Relaxed structures: Ca2ZnNAs

Films of Ca2ZnNAs with (100) faces were cut to different thicknesses. Each has the bulk's composition, and bare surfaces. Indices refer to the conventional cell of the ordered crystal (P21/m). The in-plane lattice was held at the bulk's, and all atoms relaxed.

The (100) surface of Ca2ZnNAs (P21/m), 6.3 Å film, relaxed in r2SCAN (VASP):
10
Lattice="3.8473 0 0 0 8.0092 0 0 0 17.242" pbc="T T F"
N 0.962 1.001 6.581
Ca 2.885 2.584 6.666
Ca 2.885 7.427 6.666
As 0.962 5.005 7.283
Zn 0.962 1.001 8.496
Zn 2.885 5.005 8.746
As 2.885 1.001 9.959
Ca 0.962 3.422 10.576
Ca 0.962 6.588 10.576
N 2.885 5.005 10.661

The (100) surface of Ca2ZnNAs (P21/m), 6.3 Å film, relaxed in PBEsol (Quantum ESPRESSO):
10
Lattice="3.8167 0 0 0 7.8976 0 0 0 17.242" pbc="T T F"
N 0.954 0.987 6.578
Ca 2.863 2.552 6.677
Ca 2.863 7.319 6.677
As 0.954 4.936 7.283
Zn 0.954 0.987 8.483
Zn 2.863 4.936 8.759
As 2.863 0.987 9.959
Ca 0.954 3.371 10.565
Ca 0.954 6.5 10.565
N 2.863 4.936 10.664

The (100) surface of Ca2ZnNAs (P21/m), 12.7 Å film, relaxed in r2SCAN (VASP):
20
Lattice="3.8473 0 0 0 8.0092 0 0 0 23.576" pbc="T T F"
N 0.962 1.01 6.53
Ca 2.885 2.604 6.614
Ca 2.885 7.427 6.65
As 0.962 5.008 7.305
Zn 0.962 1.043 8.437
Zn 2.885 4.982 8.778
As 2.885 1.045 9.87
Ca 0.962 3.395 10.629
Ca 0.962 6.663 10.577
N 2.885 4.985 10.696
Ca 2.885 0.608 12.947
N 0.962 7.027 12.88
Ca 2.885 5.349 12.999
As 0.962 2.958 13.706
Zn 0.962 7.03 14.798
Zn 2.885 2.96 15.138
As 2.885 7.004 16.271
Ca 0.962 4.585 16.926
Ca 0.962 1.399 16.962
N 2.885 2.993 17.046

The (100) surface of Ca2ZnNAs (P21/m), 12.7 Å film, relaxed in PBEsol (Quantum ESPRESSO):
20
Lattice="3.8167 0 0 0 7.8976 0 0 0 23.576" pbc="T T F"
N 0.954 0.994 6.544
Ca 2.863 2.57 6.638
Ca 2.863 7.317 6.683
As 0.954 4.933 7.325
Zn 0.954 1.033 8.442
Zn 2.863 4.904 8.812
As 2.863 1.033 9.889
Ca 0.954 3.342 10.639
Ca 0.954 6.575 10.586
N 2.863 4.91 10.72
Ca 2.863 0.605 12.937
N 0.954 6.934 12.856
Ca 2.863 5.269 12.99
As 0.954 2.914 13.687
Zn 0.954 6.94 14.764
Zn 2.863 2.913 15.134
As 2.863 6.911 16.251
Ca 0.954 1.377 16.938
Ca 0.954 4.528 16.893
N 2.863 2.953 17.032

The (100) surface of Ca2ZnNAs (P21/m), 19.0 Å film, relaxed in r2SCAN (VASP):
30
Lattice="3.8473 0 0 0 8.0092 0 0 0 29.9099" pbc="T T F"
N 0.962 1.01 6.487
Ca 2.885 2.605 6.571
Ca 2.885 7.425 6.615
As 0.962 5.007 7.278
Zn 0.962 1.05 8.394
Zn 2.885 4.973 8.753
As 2.885 1.047 9.828
Ca 0.962 6.662 10.539
Ca 0.962 3.391 10.613
N 2.885 4.979 10.671
N 0.962 7.039 12.835
Ca 2.885 0.628 12.903
Ca 2.885 5.349 12.973
As 0.962 2.965 13.716
Zn 0.962 7.064 14.744
Zn 2.885 2.945 15.166
As 2.885 7.044 16.194
Ca 0.962 4.66 16.937
Ca 0.962 1.372 17.007
N 2.885 2.97 17.075
N 0.962 5.03 19.239
Ca 2.885 6.618 19.297
Ca 2.885 3.347 19.371
As 0.962 0.953 20.082
Zn 0.962 5.036 21.157
Zn 2.885 0.95 21.516
As 2.885 5.002 22.632
Ca 0.962 2.583 23.295
Ca 0.962 7.404 23.339
N 2.885 0.989 23.423

The (100) surface of Ca2ZnNAs (P21/m), 19.0 Å film, relaxed in PBEsol (Quantum ESPRESSO):
30
Lattice="3.8167 0 0 0 7.8976 0 0 0 29.9099" pbc="T T F"
N 0.954 0.992 6.537
Ca 2.863 2.568 6.627
Ca 2.863 7.315 6.684
As 0.954 4.929 7.323
Zn 0.954 1.041 8.435
Zn 2.863 4.891 8.809
As 2.863 1.034 9.879
Ca 0.954 3.338 10.649
Ca 0.954 6.572 10.574
N 2.863 4.905 10.718
N 0.954 6.943 12.837
Ca 2.863 0.621 12.917
Ca 2.863 5.269 12.988
As 0.954 2.918 13.714
Zn 0.954 6.974 14.737
Zn 2.863 2.895 15.173
As 2.863 6.952 16.196
Ca 0.954 4.6 16.922
Ca 0.954 1.35 16.993
N 2.863 2.927 17.073
N 0.954 4.964 19.192
Ca 2.863 3.298 19.336
Ca 2.863 6.531 19.261
As 0.954 0.938 20.031
Zn 0.954 4.978 21.101
Zn 2.863 0.931 21.475
As 2.863 4.94 22.587
Ca 0.954 2.554 23.226
Ca 0.954 7.301 23.283
N 2.863 0.98 23.373
